Relaxed structures: Ba3Au2Ge4

One point defect at a time was put into Ba3Au2Ge4: Ge vacancy (next to 2 Au and 1 Ge); Ge-on-Au antisite; He interstitial. The perfect cell has 27 atoms. Its lattice was held, and the atoms relaxed.

Ba3Au2Ge4 (C2/m), relaxed in PBEsol:
{"group": "C2/m", "cell": {"a": 12.395, "b": 4.411, "c": 9.017, "beta": 95.63}, "sites": [["Au", "4i", 0.1071, 0.5, 0.2798], ["Ba", "2a", 0, 0, 0], ["Ba", "4i", 0.1685, 0.5, 0.6663], ["Ge", "4i", 0.0516, 0, 0.3889], ["Ge", "4i", 0.2252, 0.5, 0.0639]]}

A neutral Ge vacancy (next to 2 Au and 1 Ge) in Ba3Au2Ge4 (C2/m), 27-atom cell, relaxed in r2SCAN:
26
Lattice="0.8424 0 -9.096 6.285 -6.6659 0.0194 -6.285 -6.6659 -0.0194" pbc="T T T"
Ge -2.731 -8.845 -8.648
Ge -2.731 -4.488 -8.648
Ge 3.591 -6.667 -8.51
Au 2.105 -10.781 -6.639
Au 2.105 -2.552 -6.639
Au 2 -6.667 -6.536
Ba -1.611 -6.667 -6.098
Ba -1.432 -11.161 -6.022
Ba -1.432 -2.173 -6.022
Ge 1.078 -8.821 -5.504
Ge 1.078 -4.512 -5.504
Ge -0.39 -8.888 -3.5
Ge 5.955 -6.667 -3.533
Ge -0.39 -4.445 -3.5
Ba 2.319 -11.095 -3.056
Ba 2.319 -2.239 -3.056
Ba 2.384 -6.667 -2.992
Au -1.208 -6.667 -2.625
Au -1.155 -11.15 -2.53
Au -1.155 -2.183 -2.53
Ge -2.682 -6.667 -0.551
Ge 3.587 -8.895 -0.486
Ge 3.587 -4.439 -0.486
Ba -0.024 -8.854 -0.033
Ba -6.258 -6.667 -0.033
Ba -0.024 -4.48 -0.033

A neutral Ge vacancy (next to 2 Au and 1 Ge) in Ba3Au2Ge4 (C2/m), 27-atom cell, relaxed in PBEsol:
26
Lattice="0.8712 0 -8.9749 6.1976 -6.6158 -0.0089 -6.1976 -6.6158 0.0089" pbc="T T T"
Ba -5.291 -6.617 -8.947
Ge -2.673 -8.786 -8.544
Ge -2.673 -4.447 -8.544
Ge 3.553 -6.617 -8.442
Au 2.096 -10.739 -6.542
Au 2.096 -2.494 -6.542
Au 2.011 -6.617 -6.445
Ba -1.593 -6.617 -6.01
Ba -1.403 -11.073 -5.938
Ba -1.403 -2.16 -5.938
Ge 1.051 -8.754 -5.471
Ge 1.051 -4.479 -5.471
Ge 5.905 -6.617 -3.511
Ge -0.327 -8.822 -3.42
Ge -0.327 -4.411 -3.42
Ba 2.315 -11.014 -3.034
Ba 2.366 -6.617 -2.965
Ba 2.315 -2.219 -3.034
Au -1.184 -6.617 -2.586
Au -1.126 -11.065 -2.492
Au -1.126 -2.168 -2.492
Ge 3.56 -8.822 -0.479
Ge -2.619 -6.617 -0.513
Ge 3.56 -4.411 -0.479
Ba -0.018 -8.794 -0.022
Ba -0.018 -4.439 -0.022

A neutral Ge-on-Au antisite in Ba3Au2Ge4 (C2/m), 27-atom cell, relaxed in r2SCAN:
27
Lattice="0.8424 0 -9.096 6.285 -6.6659 0.0194 -6.285 -6.6659 -0.0194" pbc="T T T"
Ba 0.853 -8.904 -9.065
Ba 0.853 -4.428 -9.065
Ge 3.583 -6.666 -8.554
Ge -2.602 -8.918 -8.487
Ge -2.602 -4.414 -8.487
Au 1.943 -11.105 -6.56
Au 1.989 -6.666 -6.576
Au 1.943 -2.227 -6.56
Ba -1.542 -6.666 -6.083
Ba 4.752 -8.876 -6.05
Ba 4.752 -4.456 -6.05
Ge 1.199 -8.856 -5.531
Ge -5.069 -6.666 -5.543
Ge 1.199 -4.476 -5.531
Ge -0.399 -8.888 -3.557
Ge -0.399 -4.444 -3.557
Ge 5.978 -6.666 -3.506
Ba 2.352 -11.097 -3.032
Ba 2.389 -6.666 -3.022
Ba 2.352 -2.235 -3.032
Au -1.128 -11.12 -2.548
Ge -1.025 -6.666 -2.509
Au -1.128 -2.212 -2.548
Ge -2.883 -6.666 -0.695
Ge 3.507 -8.873 -0.579
Ge 3.507 -4.459 -0.579
Ba 6.273 -6.666 0.019

A neutral Ge-on-Au antisite in Ba3Au2Ge4 (C2/m), 27-atom cell, relaxed in PBEsol:
27
Lattice="0.8712 0 -8.9749 6.1976 -6.6158 -0.0089 -6.1976 -6.6158 0.0089" pbc="T T T"
Ba 7.045 -6.616 -8.975
Ba 0.884 -8.84 -8.947
Ba 0.884 -4.392 -8.947
Ge 3.594 -6.616 -8.44
Ge -2.483 -8.843 -8.332
Ge -2.483 -4.388 -8.332
Au 1.947 -11.022 -6.489
Au 1.98 -6.616 -6.497
Au 1.947 -2.21 -6.489
Ba 4.704 -8.803 -5.985
Ba -1.499 -6.616 -5.981
Ba 4.704 -4.428 -5.985
Ge 1.191 -8.797 -5.479
Ge -4.987 -6.616 -5.461
Ge 1.191 -4.435 -5.479
Ge -0.369 -8.825 -3.502
Ge 5.946 -6.616 -3.453
Ge -0.369 -4.406 -3.502
Ba 2.344 -11.01 -3.007
Ba 2.376 -6.616 -3.001
Ba 2.344 -2.221 -3.007
Au -1.094 -11.035 -2.501
Au -1.094 -2.196 -2.501
Ge -0.975 -6.616 -2.432
Ge -2.893 -6.616 -0.691
Ge 3.414 -8.812 -0.618
Ge 3.414 -4.419 -0.618

A neutral He interstitial in Ba3Au2Ge4 (C2/m), 27-atom cell, relaxed in r2SCAN:
28
Lattice="0.8424 0 -9.096 6.285 -6.6659 0.0194 -6.285 -6.6659 -0.0194" pbc="T T T"
Ba 0.847 -8.898 -9.083
Ba 0.847 -4.434 -9.083
Ge -2.703 -8.878 -8.536
Ge 3.625 -6.666 -8.512
Ge -2.703 -4.454 -8.536
Au 1.944 -11.129 -6.525
Au 1.961 -6.666 -6.548
Au 1.944 -2.203 -6.525
Ba 4.709 -8.921 -6.06
Ba -1.505 -6.666 -6.101
Ba 4.709 -4.411 -6.06
Ge -5.323 -6.666 -5.704
Ge 1.194 -8.89 -5.529
Ge 1.194 -4.442 -5.529
He -3.092 -6.666 -4.056
Ge -0.337 -8.883 -3.559
Ge -0.337 -4.449 -3.559
Ge 5.996 -6.666 -3.532
Ba 2.362 -11.066 -2.999
Ba 2.424 -6.666 -3.029
Ba 2.362 -2.266 -2.999
Au -1.12 -11.101 -2.566
Au -1.12 -2.231 -2.566
Au -0.968 -6.666 -2.436
Ge 3.536 -8.883 -0.557
Ge -2.754 -6.666 -0.575
Ge 3.536 -4.449 -0.557
Ba 0.003 0 -0.037

A neutral He interstitial in Ba3Au2Ge4 (C2/m), 27-atom cell, relaxed in PBEsol:
28
Lattice="0.8712 0 -8.9749 6.1976 -6.6158 -0.0089 -6.1976 -6.6158 0.0089" pbc="T T T"
Ba 0.881 -8.836 -8.959
Ba 0.881 -4.396 -8.959
Ge -2.589 -8.81 -8.385
Ge 3.67 -6.616 -8.377
Ge -2.589 -4.422 -8.385
Au 1.941 -11.046 -6.455
Au 1.964 -6.616 -6.478
Au 1.941 -2.186 -6.455
Ba 4.662 -8.86 -5.984
Ba -1.463 -6.616 -6.005
Ba 4.662 -4.372 -5.984
Ge -5.267 -6.616 -5.641
Ge 1.189 -8.821 -5.474
Ge 1.189 -4.41 -5.474
He -3.068 -6.616 -4.016
Ge -0.306 -8.812 -3.491
Ge 5.955 -6.616 -3.484
Ge -0.306 -4.42 -3.491
Ba 2.348 -10.984 -2.976
Ba 2.417 -6.616 -3.005
Ba 2.348 -2.248 -2.976
Au -1.087 -11.017 -2.513
Au -1.087 -2.215 -2.513
Au -0.945 -6.616 -2.385
Ge 3.455 -8.816 -0.584
Ge -2.742 -6.616 -0.575
Ge 3.455 -4.416 -0.584
Ba -6.184 -6.616 -0.034
